Relaxed structures: CSi2

One point defect at a time was put into CSi2: C-on-Si antisite (next to 4 C); C vacancy (site 2 of 2). The perfect cell has 24 atoms. Its lattice was held, and the atoms relaxed.

A neutral C-on-Si antisite (next to 4 C) in CSi2 (P3m1), 24-atom cell, relaxed in PBE:
{"group": "P3m1", "cell": {"a": 6.442, "c": 8.617}, "sites": [["C", "1a", 0, 0, 0.0333], ["C", "1a", 0, 0, 0.8469], ["C", "1b", "1/3", "2/3", 0.7668], ["C", "3d", 0.2971, 0.1485, 0.7793], ["C", "3d", 0.5, 0.0001, 0.0597], ["Si", "1b", "1/3", "2/3", 0.5434], ["Si", "1c", "2/3", "1/3", 0.1308], ["Si", "1c", "2/3", "1/3", 0.4208], ["Si", "3d", 0.0029, 0.5015, 0.8378], ["Si", "3d", 0.1631, 0.3261, 0.3974], ["Si", "3d", 0.165, 0.33, 0.1207], ["Si", "3d", 0.32, 0.16, 0.5578]]}

A neutral C vacancy (site 2 of 2) in CSi2 (P3m1), 24-atom cell, relaxed in PBE:
{"group": "P3m1", "cell": {"a": 6.442, "c": 8.617}, "sites": [["C", "1b", "1/3", "2/3", 0.7761], ["C", "3d", 0.3317, 0.1659, 0.7709], ["C", "3d", 0.5013, 0.0026, 0.06], ["Si", "1a", 0, 0, 0.8625], ["Si", "1b", "1/3", "2/3", 0.5585], ["Si", "1c", "2/3", "1/3", 0.129], ["Si", "1c", "2/3", "1/3", 0.4052], ["Si", "3d", 0.1631, 0.3262, 0.1188], ["Si", "3d", 0.1723, 0.3445, 0.3977], ["Si", "3d", 0.3254, 0.1627, 0.5498], ["Si", "3d", 0.5008, 0.0016, 0.839]]}
